Relaxed structures: NbWTi2C4

One point defect at a time was put into NbWTi2C4: Nb vacancy; W-on-Nb antisite; W vacancy. The perfect cell has 32 atoms. Its lattice was held, and the atoms relaxed.

NbWTi2C4 (R-3m), relaxed in r2SCAN (VASP):
{"group": "R-3m", "cell": {"a": 3.088, "c": 30.426}, "sites": [["C", "6c", 0, 0, 0.1234], ["C", "6c", 0, 0, 0.3745], ["Nb", "3b", 0, 0, 0.5], ["Ti", "6c", 0, 0, 0.2508], ["W", "3a", 0, 0, 0]]}

NbWTi2C4 (R-3m), relaxed in PBEsol (GPAW):
{"group": "R-3m", "cell": {"a": 3.066, "c": 30.194}, "sites": [["C", "6c", 0, 0, 0.1234], ["C", "6c", 0, 0, 0.3746], ["Nb", "3b", 0, 0, 0.5], ["Ti", "6c", 0, 0, 0.2507], ["W", "3a", 0, 0, 0]]}

A neutral Nb vacancy in NbWTi2C4 (R-3m), 32-atom cell, relaxed in r2SCAN (VASP):
{"group": "R-3m", "cell": {"a": 6.177, "c": 30.426}, "sites": [["C", "6c", 0, 0, 0.124], ["C", "6c", 0, 0, 0.3747], ["C", "18h", 0.0017, 0.5009, 0.6257], ["C", "18h", 0.0089, 0.5044, 0.8773], ["Nb", "9d", 0, 0.5, 0.5], ["Ti", "6c", 0, 0, 0.2515], ["Ti", "18h", 0.0053, 0.5027, 0.249], ["W", "3a", 0, 0, 0], ["W", "9e", 0, 0.5, 0]]}

A neutral Nb vacancy in NbWTi2C4 (R-3m), 32-atom cell, relaxed in PBEsol (GPAW):
{"group": "R-3m", "cell": {"a": 6.133, "c": 30.194}, "sites": [["C", "6c", 0, 0, 0.1253], ["C", "6c", 0, 0, 0.3762], ["C", "18h", 0.0014, 0.5007, 0.1255], ["C", "18h", 0.0069, 0.5034, 0.377], ["Nb", "9e", 0, 0.5, 0], ["Ti", "6c", 0, 0, 0.2486], ["Ti", "18h", 0.0045, 0.5023, 0.7491], ["W", "3b", 0, 0, 0.5], ["W", "9d", 0, 0.5, 0.5]]}

A neutral W-on-Nb antisite in NbWTi2C4 (R-3m), 32-atom cell, relaxed in r2SCAN (VASP):
{"group": "R-3m", "cell": {"a": 6.177, "c": 30.426}, "sites": [["C", "6c", 0, 0, 0.1235], ["C", "6c", 0, 0, 0.3746], ["C", "18h", 0.0006, 0.5003, 0.3746], ["C", "18h", 0.0041, 0.5021, 0.1239], ["Nb", "9d", 0, 0.5, 0.5], ["Ti", "6c", 0, 0, 0.2501], ["Ti", "18h", 0.0002, 0.5001, 0.2507], ["W", "3a", 0, 0, 0], ["W", "3b", 0, 0, 0.5], ["W", "9e", 0, 0.5, 0]]}

A neutral W-on-Nb antisite in NbWTi2C4 (R-3m), 32-atom cell, relaxed in PBEsol (GPAW):
{"group": "R-3m", "cell": {"a": 6.133, "c": 30.194}, "sites": [["C", "6c", 0, 0, 0.1253], ["C", "6c", 0, 0, 0.3765], ["C", "18h", 0.0006, 0.5003, 0.8747], ["C", "18h", 0.0039, 0.5019, 0.6239], ["Nb", "9e", 0, 0.5, 0], ["Ti", "6c", 0, 0, 0.2499], ["Ti", "18h", 0.0001, 0.5001, 0.7507], ["W", "3a", 0, 0, 0], ["W", "3b", 0, 0, 0.5], ["W", "9d", 0, 0.5, 0.5]]}

A neutral W vacancy in NbWTi2C4 (R-3m), 32-atom cell, relaxed in r2SCAN (VASP):
{"group": "R-3m", "cell": {"a": 6.177, "c": 30.426}, "sites": [["C", "6c", 0, 0, 0.123], ["C", "6c", 0, 0, 0.3742], ["C", "18h", 0.0005, 0.5003, 0.1235], ["C", "18h", 0.0103, 0.5051, 0.3743], ["Nb", "3b", 0, 0, 0.5], ["Nb", "9d", 0, 0.5, 0.5], ["Ti", "6c", 0, 0, 0.2493], ["Ti", "18h", 0.0042, 0.5021, 0.7471], ["W", "9e", 0, 0.5, 0]]}

A neutral W vacancy in NbWTi2C4 (R-3m), 32-atom cell, relaxed in PBEsol (GPAW):
{"group": "R-3m", "cell": {"a": 6.133, "c": 30.194}, "sites": [["C", "6c", 0, 0, 0.1231], ["C", "6c", 0, 0, 0.3744], ["C", "18h", 0.0004, 0.5002, 0.1234], ["C", "18h", 0.0079, 0.504, 0.3742], ["Nb", "3b", 0, 0, 0.5], ["Nb", "9d", 0, 0.5, 0.5], ["Ti", "6c", 0, 0, 0.2493], ["Ti", "18h", 0.0034, 0.5017, 0.7474], ["W", "9e", 0, 0.5, 0]]}
